Relaxed structures: Ge2STe

A uniaxial stress strained Ge2STe along [100]. Positive strain is tensile. Indices refer to the conventional cell of the ordered crystal (Cm). The atoms and the rest of the lattice relaxed, so that the only stress is the imposed one.

Ge2STe (Cm), -2.4% uniaxial strain along [100], relaxed in PBE (Quantum ESPRESSO) (doubtful):
{"group": "Cm", "cell": {"a": 7.35, "b": 4.045, "c": 6.932, "beta": 108.74}, "sites": [["Ge", "2a", 0.4837, 0, 0.4736], ["Ge", "2a", 0.494, 0.5, 0.0238], ["S", "2a", 0.3026, 0.5, 0.2642], ["Te", "2a", 0.2827, 0, 0.7594]]}

Ge2STe (Cm), -1.2% uniaxial strain along [100], relaxed in PBE (Quantum ESPRESSO) (doubtful):
{"group": "Cm", "cell": {"a": 7.44, "b": 4.039, "c": 6.912, "beta": 108.68}, "sites": [["Ge", "2a", 0.4825, 0, 0.4735], ["Ge", "2a", 0.4927, 0.5, 0.0234], ["S", "2a", 0.3044, 0.5, 0.2646], ["Te", "2a", 0.2834, 0, 0.7594]]}

Ge2STe (Cm), +1.2% uniaxial strain along [100], relaxed in PBE (Quantum ESPRESSO) (doubtful):
{"group": "Cm", "cell": {"a": 7.621, "b": 4.029, "c": 6.875, "beta": 108.6}, "sites": [["Ge", "2a", 0.4804, 0, 0.4735], ["Ge", "2a", 0.4901, 0.5, 0.0226], ["S", "2a", 0.3078, 0.5, 0.2654], ["Te", "2a", 0.2847, 0, 0.7595]]}

Ge2STe (Cm), +2.4% uniaxial strain along [100], relaxed in PBE (Quantum ESPRESSO) (doubtful):
{"group": "Cm", "cell": {"a": 7.711, "b": 4.023, "c": 6.857, "beta": 108.55}, "sites": [["Ge", "2a", 0.4795, 0, 0.4736], ["Ge", "2a", 0.4888, 0.5, 0.0222], ["S", "2a", 0.3094, 0.5, 0.2657], ["Te", "2a", 0.2853, 0, 0.7594]]}

Ge2STe (Cm), +2.4% uniaxial strain along [100], other dimensions held, relaxed in PBE (Quantum ESPRESSO) (doubtful):
{"group": "Cm", "cell": {"a": 7.711, "b": 4.034, "c": 6.912, "beta": 109.06}, "sites": [["Ge", "2a", 0.4791, 0, 0.4746], ["Ge", "2a", 0.4889, 0.5, 0.0232], ["S", "2a", 0.3096, 0.5, 0.2645], ["Te", "2a", 0.2855, 0, 0.7588]]}
